Relaxed structures: Ga2TeSe

A uniaxial stress strained Ga2TeSe along [0001]. Positive strain is tensile. Indices refer to the conventional cell of the ordered crystal (P-3m1). The atoms and the rest of the lattice relaxed, so that the only stress is the imposed one.

Ga2TeSe (P-3m1), -1.2% uniaxial strain along [0001], relaxed in PBE+D3(BJ) (GPAW):
{"group": "P-3m1", "cell": {"a": 3.939, "c": 16.065}, "sites": [["Ga", "2d", "1/3", "2/3", 0.1631], ["Ga", "2d", "1/3", "2/3", 0.3153], ["Se", "2d", "1/3", "2/3", 0.9054], ["Te", "2d", "1/3", "2/3", 0.6012]]}

Ga2TeSe (P-3m1), -2.4% uniaxial strain along [0001], relaxed in PBE+D3(BJ) (GPAW):
{"group": "P-3m1", "cell": {"a": 3.946, "c": 15.87}, "sites": [["Ga", "2d", "1/3", "2/3", 0.1621], ["Ga", "2d", "1/3", "2/3", 0.3157], ["Se", "2d", "1/3", "2/3", 0.9067], ["Te", "2d", "1/3", "2/3", 0.6002]]}

Ga2TeSe (P-3m1), -3.6% uniaxial strain along [0001], relaxed in PBE+D3(BJ) (GPAW):
{"group": "P-3m1", "cell": {"a": 3.954, "c": 15.675}, "sites": [["Ga", "2d", "1/3", "2/3", 0.161], ["Ga", "2d", "1/3", "2/3", 0.3162], ["Se", "2d", "1/3", "2/3", 0.908], ["Te", "2d", "1/3", "2/3", 0.5993]]}

Ga2TeSe (P-3m1), -3.6% uniaxial strain along [0001], other dimensions held, relaxed in PBE+D3(BJ) (GPAW):
{"group": "P-3m1", "cell": {"a": 3.934, "c": 15.675}, "sites": [["Ga", "2d", "1/3", "2/3", 0.1612], ["Ga", "2d", "1/3", "2/3", 0.3161], ["Se", "2d", "1/3", "2/3", 0.9084], ["Te", "2d", "1/3", "2/3", 0.5988]]}
